Relaxed structures: V5B2Si

In V5B2Si, one V atom in 20 (3-fold site) was replaced by Nb or Hf. All runs used one cell of 32 atoms, in which the atoms and the lattice relaxed.

V5B2Si (Fmmm), relaxed in PBE:
{"group": "Fmmm", "cell": {"a": 8.169, "b": 8.17, "c": 10.762}, "sites": [["B", "8g", 0.1151, 0, 0], ["B", "8h", 0, 0.1151, 0.5], ["Si", "8f", 0.25, 0.25, 0.25], ["V", "8e", 0.25, 0.25, 0], ["V", "16m", 0, 0.1696, 0.1368], ["V", "16n", 0.1696, 0, 0.3631]]}

Nb substituting for V (3-fold site) in V5B2Si (Fmmm), 1 in 20, relaxed in r2SCAN:
32
Lattice="-2.8764 2.8764 5.3729 2.8961 -2.8961 5.3941 5.7867 5.7867 0" pbc="T T T"
V 2.902 2.911 0.019
V 5.769 5.778 0.019
V 1.914 0.979 1.485
V 3.873 4.807 1.476
Si 0.002 -0.002 2.695
Si 2.896 2.891 2.695
V 1.908 -0.992 3.918
V 3.885 0.985 3.918
V 1.024 1.87 3.929
V 4.812 3.868 3.908
V 1.925 4.805 3.904
V 3.875 6.755 3.904
B 3.55 -0.657 5.409
B 2.24 0.653 5.395
B -0.652 2.176 5.409
B 5.128 2.224 5.386
V 2.912 2.886 5.377
B 0.717 3.545 5.409
B 6.456 3.552 5.386
B 3.57 5.11 5.376
V 5.794 5.768 5.377
B 2.24 6.44 5.376
V 0.996 1.898 6.841
V 4.813 3.867 6.841
V 1.908 -0.997 6.863
V 3.891 0.986 6.863
V 1.928 4.806 6.852
V 3.874 6.752 6.852
Si 2.931 2.931 8.042
Si 5.749 5.749 8.042
Nb 1.948 0.946 9.239
V 3.893 4.787 9.304

Nb substituting for V (3-fold site) in V5B2Si (Fmmm), 1 in 20, relaxed in PBE:
32
Lattice="-2.8877 2.8877 5.4032 2.9071 -2.9071 5.424 5.8097 5.8097 0" pbc="T T T"
V 2.913 2.922 0.019
V 5.793 5.801 0.019
V 1.922 0.983 1.489
V 3.889 4.825 1.482
Si 0.003 -0.002 2.71
Si 2.907 2.902 2.71
V 1.916 -0.995 3.944
V 3.9 0.989 3.944
V 4.83 3.884 3.934
V 1.932 4.823 3.93
V 3.891 6.783 3.93
V 1.026 1.878 3.953
B 3.564 -0.659 5.439
B 2.25 0.655 5.424
B -0.654 2.187 5.438
B 5.149 2.234 5.416
V 2.923 2.897 5.408
B 0.718 3.559 5.438
B 6.48 3.565 5.416
B 3.583 5.131 5.406
V 5.817 5.792 5.408
B 2.249 6.465 5.406
V 1.915 -1 6.898
V 3.905 0.99 6.898
V 1 1.905 6.876
V 4.832 3.883 6.876
V 1.935 4.825 6.886
V 3.89 6.779 6.886
Si 2.942 2.942 8.087
Si 5.772 5.772 8.087
Nb 1.954 0.951 9.294
V 3.908 4.807 9.358

Hf substituting for V (3-fold site) in V5B2Si (Fmmm), 1 in 20, relaxed in r2SCAN:
32
Lattice="-2.8745 2.8745 5.3907 2.9068 -2.9068 5.4253 5.8024 5.8024 0" pbc="T T T"
V 2.915 2.93 0.033
V 5.774 5.789 0.033
V 1.913 0.988 1.489
V 3.89 4.814 1.472
Si 0.004 -0.001 2.709
Si 2.903 2.898 2.709
V 1.91 -1.003 3.949
V 3.904 0.991 3.949
V 4.827 3.876 3.927
V 1.934 4.815 3.927
V 3.889 6.77 3.927
V 1.059 1.842 3.973
B 3.558 -0.656 5.442
B 2.257 0.644 5.43
B -0.647 2.16 5.444
B 5.15 2.231 5.41
V 2.93 2.89 5.398
B 0.741 3.548 5.444
B 6.473 3.554 5.41
B 3.586 5.118 5.397
V 5.814 5.773 5.398
B 2.254 6.449 5.398
V 1.902 -1.015 6.885
V 3.916 0.999 6.885
V 1.005 1.896 6.853
V 4.828 3.876 6.857
V 1.942 4.814 6.877
V 3.89 6.762 6.877
Si 2.959 2.951 8.066
Si 5.753 5.744 8.066
Hf 1.978 0.923 9.253
V 3.918 4.786 9.356

Hf substituting for V (3-fold site) in V5B2Si (Fmmm), 1 in 20, relaxed in PBE:
32
Lattice="-2.8857 2.8857 5.4221 2.9181 -2.9181 5.4569 5.8266 5.8266 0" pbc="T T T"
V 2.926 2.941 0.033
V 5.799 5.814 0.033
V 1.921 0.992 1.494
V 3.906 4.834 1.478
Si 0.004 -0.002 2.725
Si 2.915 2.91 2.725
V 1.917 -1.007 3.976
V 3.92 0.996 3.976
V 1.062 1.851 3.999
V 4.847 3.893 3.953
V 1.943 4.835 3.954
V 3.905 6.797 3.954
B 5.172 2.242 5.442
V 2.942 2.902 5.43
B 6.498 3.568 5.442
B 3.6 5.14 5.428
V 5.838 5.798 5.43
B 2.265 6.475 5.431
B 3.571 -0.658 5.474
B 2.268 0.645 5.461
B -0.648 2.17 5.476
B 0.744 3.561 5.476
V 1.909 -1.018 6.921
V 3.931 1.004 6.921
V 1.01 1.903 6.891
V 4.848 3.892 6.893
V 1.949 4.833 6.913
V 3.907 6.79 6.913
Si 2.973 2.964 8.112
Si 5.775 5.767 8.112
Hf 1.986 0.928 9.308
V 3.935 4.805 9.415
